Relaxed structures: InGaPSb

Biaxial strain was applied to InGaPSb in the (0001) plane. Positive strain is tensile. The atoms and the rest of the lattice relaxed, so that the only stress is the imposed one.

InGaPSb (R3m), -0.5% biaxial strain in the (0001) plane, relaxed in PBEsol:
{"group": "R3m", "cell": {"a": 4.207, "c": 41.923}, "sites": [["Ga", "3a", 0, 0, 0.0057], ["Ga", "3a", 0, 0, 0.7439], ["In", "3a", 0, 0, 0.2494], ["In", "3a", 0, 0, 0.5026], ["P", "3a", 0, 0, 0.062], ["P", "3a", 0, 0, 0.5629], ["Sb", "3a", 0, 0, 0.3165], ["Sb", "3a", 0, 0, 0.807]]}

InGaPSb (R3m), -1% biaxial strain in the (0001) plane, relaxed in PBEsol:
{"group": "R3m", "cell": {"a": 4.186, "c": 42.061}, "sites": [["Ga", "3a", 0, 0, 0.0058], ["Ga", "3a", 0, 0, 0.7439], ["In", "3a", 0, 0, 0.2495], ["In", "3a", 0, 0, 0.5028], ["P", "3a", 0, 0, 0.0619], ["P", "3a", 0, 0, 0.5629], ["Sb", "3a", 0, 0, 0.3164], ["Sb", "3a", 0, 0, 0.8068]]}

InGaPSb (R3m), -1.5% biaxial strain in the (0001) plane, relaxed in PBEsol:
{"group": "R3m", "cell": {"a": 4.165, "c": 42.214}, "sites": [["Ga", "3a", 0, 0, 0.0059], ["Ga", "3a", 0, 0, 0.7438], ["In", "3a", 0, 0, 0.2497], ["In", "3a", 0, 0, 0.503], ["P", "3a", 0, 0, 0.0618], ["P", "3a", 0, 0, 0.5628], ["Sb", "3a", 0, 0, 0.3164], ["Sb", "3a", 0, 0, 0.8065]]}

InGaPSb (R3m), -1.5% biaxial strain in the (0001) plane, other dimensions held, relaxed in PBEsol:
{"group": "R3m", "cell": {"a": 4.165, "c": 41.808}, "sites": [["Ga", "3a", 0, 0, 0.0058], ["Ga", "3a", 0, 0, 0.7438], ["In", "3a", 0, 0, 0.2496], ["In", "3a", 0, 0, 0.5028], ["P", "3a", 0, 0, 0.062], ["P", "3a", 0, 0, 0.5629], ["Sb", "3a", 0, 0, 0.3164], ["Sb", "3a", 0, 0, 0.8066]]}
